Relaxed structures: RbPbCl3

Biaxial strain was applied to RbPbCl3 in the (11-20) plane. Positive strain is tensile. Indices refer to the conventional cell of the ordered crystal (R-3). The atoms and the rest of the lattice relaxed, so that the only stress is the imposed one.

RbPbCl3 (R-3), relaxed in HSE06 (VASP):
{"group": "R-3", "cell": {"a": 7.755, "c": 21.431}, "sites": [["Cl", "18f", 0.0317, 0.7308, 0.2581], ["Pb", "6c", 0, 0, 0.3409], ["Rb", "6c", 0, 0, 0.1388]]}

RbPbCl3 (R-3), relaxed in PBEsol (Quantum ESPRESSO):
{"group": "R-3", "cell": {"a": 7.638, "c": 21.037}, "sites": [["Cl", "18f", 0.0304, 0.3983, 0.9233], ["Pb", "6c", 0, 0, 0.342], ["Rb", "6c", 0, 0, 0.1385]]}

RbPbCl3 (R-3), relaxed in r2SCAN (VASP):
{"group": "R-3", "cell": {"a": 7.727, "c": 21.142}, "sites": [["Cl", "18f", 0.0302, 0.6319, 0.9232], ["Pb", "6c", 0, 0, 0.3419], ["Rb", "6c", 0, 0, 0.138]]}

RbPbCl3 (R-3), -0.8% biaxial strain in the (11-20) plane, relaxed in HSE06 (VASP):
{"group": "P-1", "cell": {"a": 7.734, "b": 7.736, "c": 8.361, "alpha": 62.72, "beta": 62.64, "gamma": 60.75}, "sites": [["Cl", "2i", 0.0453, 0.7096, 0.7726], ["Cl", "2i", 0.2888, 0.5286, 0.2256], ["Cl", "2i", 0.4761, 0.04, 0.773], ["Pb", "2i", 0.3406, 0.341, 0.9755], ["Rb", "2i", 0.1377, 0.1399, 0.5858]]}

RbPbCl3 (R-3), -0.8% biaxial strain in the (11-20) plane, relaxed in PBEsol (Quantum ESPRESSO):
{"group": "P-1", "cell": {"a": 7.611, "b": 7.612, "c": 8.217, "alpha": 62.72, "beta": 62.65, "gamma": 60.9}, "sites": [["Cl", "2i", 0.0492, 0.7079, 0.7682], ["Cl", "2i", 0.2898, 0.5271, 0.2292], ["Cl", "2i", 0.4795, 0.0429, 0.7684], ["Pb", "2i", 0.3411, 0.3418, 0.9728], ["Rb", "2i", 0.1374, 0.1401, 0.5865]]}

RbPbCl3 (R-3), -0.8% biaxial strain in the (11-20) plane, relaxed in r2SCAN (VASP):
{"group": "P-1", "cell": {"a": 7.701, "b": 7.702, "c": 8.274, "alpha": 62.58, "beta": 62.51, "gamma": 60.92}, "sites": [["Cl", "2i", 0.0496, 0.7078, 0.7679], ["Cl", "2i", 0.29, 0.5271, 0.2292], ["Cl", "2i", 0.4799, 0.0429, 0.768], ["Pb", "2i", 0.341, 0.3416, 0.9732], ["Rb", "2i", 0.1366, 0.1398, 0.5882]]}

RbPbCl3 (R-3), +0.8% biaxial strain in the (11-20) plane, relaxed in HSE06 (VASP):
{"group": "P-1", "cell": {"a": 7.679, "b": 7.792, "c": 8.455, "alpha": 62.91, "beta": 63.11, "gamma": 60.49}, "sites": [["Cl", "2i", 0.039, 0.4736, 0.7758], ["Cl", "2i", 0.2907, 0.9579, 0.2264], ["Cl", "2i", 0.4684, 0.71, 0.7756], ["Pb", "2i", 0.3417, 0.3387, 0.9787], ["Rb", "2i", 0.1397, 0.1411, 0.5823]]}

RbPbCl3 (R-3), +0.8% biaxial strain in the (11-20) plane, relaxed in PBEsol (Quantum ESPRESSO):
{"group": "P-1", "cell": {"a": 7.557, "b": 7.663, "c": 8.312, "alpha": 62.87, "beta": 63.05, "gamma": 60.47}, "sites": [["Cl", "2i", 0.0432, 0.4754, 0.7717], ["Cl", "2i", 0.2928, 0.9536, 0.2309], ["Cl", "2i", 0.4704, 0.7083, 0.7714], ["Pb", "2i", 0.343, 0.3398, 0.975], ["Rb", "2i", 0.1398, 0.141, 0.5824]]}

RbPbCl3 (R-3), +0.8% biaxial strain in the (11-20) plane, relaxed in r2SCAN (VASP):
{"group": "P-1", "cell": {"a": 7.642, "b": 7.752, "c": 8.368, "alpha": 62.73, "beta": 62.92, "gamma": 60.48}, "sites": [["Cl", "2i", 0.0434, 0.4755, 0.7714], ["Cl", "2i", 0.2928, 0.9532, 0.2315], ["Cl", "2i", 0.47, 0.7082, 0.7713], ["Pb", "2i", 0.3429, 0.3396, 0.9754], ["Rb", "2i", 0.1395, 0.1407, 0.5837]]}

RbPbCl3 (R-3), +1.6% biaxial strain in the (11-20) plane, relaxed in HSE06 (VASP):
{"group": "P-1", "cell": {"a": 7.608, "b": 7.821, "c": 8.487, "alpha": 63.2, "beta": 63.58, "gamma": 60.9}, "sites": [["Cl", "2i", 0.0359, 0.4744, 0.7773], ["Cl", "2i", 0.2917, 0.9586, 0.2267], ["Cl", "2i", 0.4645, 0.7097, 0.7768], ["Pb", "2i", 0.3421, 0.3367, 0.9804], ["Rb", "2i", 0.1406, 0.1432, 0.581]]}

RbPbCl3 (R-3), +1.6% biaxial strain in the (11-20) plane, relaxed in PBEsol (Quantum ESPRESSO):
{"group": "P-1", "cell": {"a": 7.474, "b": 7.689, "c": 8.34, "alpha": 63.19, "beta": 63.56, "gamma": 60.93}, "sites": [["Cl", "2i", 0.04, 0.4758, 0.7733], ["Cl", "2i", 0.2946, 0.9533, 0.2319], ["Cl", "2i", 0.4655, 0.7079, 0.7728], ["Pb", "2i", 0.3439, 0.3376, 0.9762], ["Rb", "2i", 0.141, 0.1435, 0.5805]]}

RbPbCl3 (R-3), +1.6% biaxial strain in the (11-20) plane, relaxed in r2SCAN (VASP):
{"group": "P-1", "cell": {"a": 7.552, "b": 7.776, "c": 8.395, "alpha": 63.07, "beta": 63.45, "gamma": 60.97}, "sites": [["Cl", "2i", 0.0402, 0.476, 0.773], ["Cl", "2i", 0.2946, 0.9528, 0.2328], ["Cl", "2i", 0.4646, 0.7077, 0.7729], ["Pb", "2i", 0.3439, 0.3373, 0.9766], ["Rb", "2i", 0.1412, 0.1433, 0.5817]]}

RbPbCl3 (R-3), +1.6% biaxial strain in the (11-20) plane, other dimensions held, relaxed in HSE06 (VASP):
{"group": "P-1", "cell": {"a": 7.767, "b": 7.861, "c": 8.535, "alpha": 62.81, "beta": 62.93, "gamma": 60.39}, "sites": [["Cl", "2i", 0.0395, 0.7124, 0.7784], ["Cl", "2i", 0.287, 0.5257, 0.2219], ["Cl", "2i", 0.4751, 0.0366, 0.7765], ["Pb", "2i", 0.3394, 0.3378, 0.9828], ["Rb", "2i", 0.137, 0.1406, 0.583]]}

RbPbCl3 (R-3), +1.6% biaxial strain in the (11-20) plane, other dimensions held, relaxed in PBEsol (Quantum ESPRESSO):
{"group": "P-1", "cell": {"a": 7.638, "b": 7.73, "c": 8.388, "alpha": 62.8, "beta": 62.92, "gamma": 60.39}, "sites": [["Cl", "2i", 0.0449, 0.7097, 0.775], ["Cl", "2i", 0.2896, 0.525, 0.2252], ["Cl", "2i", 0.4763, 0.0423, 0.7727], ["Pb", "2i", 0.3416, 0.3394, 0.9768], ["Rb", "2i", 0.1375, 0.1411, 0.5816]]}

RbPbCl3 (R-3), +1.6% biaxial strain in the (11-20) plane, other dimensions held, relaxed in r2SCAN (VASP):
{"group": "P-1", "cell": {"a": 7.728, "b": 7.82, "c": 8.446, "alpha": 62.66, "beta": 62.78, "gamma": 60.39}, "sites": [["Cl", "2i", 0.0445, 0.7103, 0.7749], ["Cl", "2i", 0.2889, 0.5251, 0.2253], ["Cl", "2i", 0.4763, 0.0417, 0.7725], ["Pb", "2i", 0.3412, 0.3394, 0.9776], ["Rb", "2i", 0.1369, 0.1406, 0.5829]]}
